Relaxed structures: Ir3Al4

One point defect at a time was put into Ir3Al4: Al vacancy (11-fold site); Al vacancy (13-fold site); Al-on-Ir antisite (11-fold site). The perfect cell has 28 atoms. Its lattice was held, and the atoms relaxed.

A neutral Al vacancy (11-fold site) in Ir3Al4 (R-3m), 28-atom cell, relaxed in r2SCAN:
{"group": "R3m", "cell": {"a": 8.426, "c": 20.22}, "sites": [["Al", "3a", 0, 0, 0.1166], ["Al", "3a", 0, 0, 0.3719], ["Al", "3a", 0, 0, 0.8789], ["Al", "9b", 0.1668, 0.3336, 0.4495], ["Al", "9b", 0.1669, 0.3338, 0.9631], ["Al", "9b", 0.167, 0.334, 0.7031], ["Al", "9b", 0.1695, 0.3389, 0.2191], ["Ir", "3a", 0, 0, 0.2478], ["Ir", "3a", 0, 0, 0.5013], ["Ir", "3a", 0, 0, 0.7516], ["Ir", "9b", 0.0003, 0.5001, 0.753], ["Ir", "9b", 0.1685, 0.337, 0.8327], ["Ir", "9b", 0.1696, 0.3392, 0.5801]]}

A neutral Al vacancy (11-fold site) in Ir3Al4 (R-3m), 28-atom cell, relaxed in PBEsol:
{"group": "R3m", "cell": {"a": 8.418, "c": 20.175}, "sites": [["Al", "3a", 0, 0, 0.1159], ["Al", "3a", 0, 0, 0.3717], ["Al", "3a", 0, 0, 0.8792], ["Al", "9b", 0.0002, 0.5001, 0.6299], ["Al", "9b", 0.0019, 0.501, 0.3694], ["Al", "9b", 0.1667, 0.3334, 0.4493], ["Al", "9b", 0.1697, 0.3394, 0.2199], ["Ir", "3a", 0, 0, 0.2473], ["Ir", "3a", 0, 0, 0.5013], ["Ir", "3a", 0, 0, 0.7522], ["Ir", "9b", 0.0003, 0.5001, 0.7534], ["Ir", "9b", 0.1687, 0.3374, 0.8327], ["Ir", "9b", 0.1698, 0.3396, 0.5796]]}

A neutral Al vacancy (13-fold site) in Ir3Al4 (R-3m), 28-atom cell, relaxed in r2SCAN:
{"group": "R3m", "cell": {"a": 8.426, "c": 20.22}, "sites": [["Al", "3a", 0, 0, 0.1182], ["Al", "3a", 0, 0, 0.3705], ["Al", "3a", 0, 0, 0.6294], ["Al", "9b", 0.0034, 0.5017, 0.6286], ["Al", "9b", 0.1668, 0.3336, 0.2168], ["Al", "9b", 0.1673, 0.3347, 0.7037], ["Al", "9b", 0.1674, 0.3347, 0.4506], ["Ir", "3a", 0, 0, 0.2481], ["Ir", "3a", 0, 0, 0.4993], ["Ir", "3a", 0, 0, 0.7542], ["Ir", "9b", 0.0008, 0.5004, 0.5001], ["Ir", "9b", 0.1669, 0.3337, 0.0856], ["Ir", "9b", 0.1688, 0.3376, 0.5801]]}

A neutral Al vacancy (13-fold site) in Ir3Al4 (R-3m), 28-atom cell, relaxed in PBEsol:
{"group": "R3m", "cell": {"a": 8.418, "c": 20.175}, "sites": [["Al", "3a", 0, 0, 0.1178], ["Al", "3a", 0, 0, 0.3703], ["Al", "3a", 0, 0, 0.6295], ["Al", "9b", 0.0047, 0.5024, 0.6287], ["Al", "9b", 0.1669, 0.3338, 0.2172], ["Al", "9b", 0.1669, 0.3339, 0.7036], ["Al", "9b", 0.1674, 0.3347, 0.4503], ["Ir", "3a", 0, 0, 0.2476], ["Ir", "3a", 0, 0, 0.4994], ["Ir", "3a", 0, 0, 0.7547], ["Ir", "9b", 0.001, 0.5005, 0.5001], ["Ir", "9b", 0.1669, 0.3337, 0.086], ["Ir", "9b", 0.1692, 0.3383, 0.5796]]}

A neutral Al-on-Ir antisite (11-fold site) in Ir3Al4 (R-3m), 28-atom cell, relaxed in r2SCAN:
{"group": "R3m", "cell": {"a": 8.426, "c": 20.22}, "sites": [["Al", "3a", 0, 0, 0.1183], ["Al", "3a", 0, 0, 0.3692], ["Al", "3a", 0, 0, 0.6296], ["Al", "3a", 0, 0, 0.7646], ["Al", "3a", 0, 0, 0.8981], ["Al", "9b", 0.0011, 0.5005, 0.8817], ["Al", "9b", 0.0186, 0.5093, 0.1203], ["Al", "9b", 0.1704, 0.3408, 0.9612], ["Al", "9b", 0.1802, 0.3603, 0.7011], ["Ir", "3a", 0, 0, 0.2439], ["Ir", "3a", 0, 0, 0.5016], ["Ir", "9b", 0.0001, 0.5001, 0.7514], ["Ir", "9b", 0.0018, 0.5009, 0.248], ["Ir", "9b", 0.0193, 0.5096, 0.4946]]}

A neutral Al-on-Ir antisite (11-fold site) in Ir3Al4 (R-3m), 28-atom cell, relaxed in PBEsol:
{"group": "R3m", "cell": {"a": 8.418, "c": 20.175}, "sites": [["Al", "3a", 0, 0, 0.1181], ["Al", "3a", 0, 0, 0.3691], ["Al", "3a", 0, 0, 0.63], ["Al", "3a", 0, 0, 0.7647], ["Al", "3a", 0, 0, 0.8987], ["Al", "9b", 0.001, 0.5005, 0.882], ["Al", "9b", 0.0178, 0.5089, 0.1197], ["Al", "9b", 0.1706, 0.3413, 0.9612], ["Al", "9b", 0.18, 0.3601, 0.701], ["Ir", "3a", 0, 0, 0.2438], ["Ir", "3a", 0, 0, 0.5015], ["Ir", "9b", 0.0003, 0.5001, 0.7517], ["Ir", "9b", 0.0019, 0.5009, 0.2475], ["Ir", "9b", 0.0187, 0.5094, 0.4949]]}
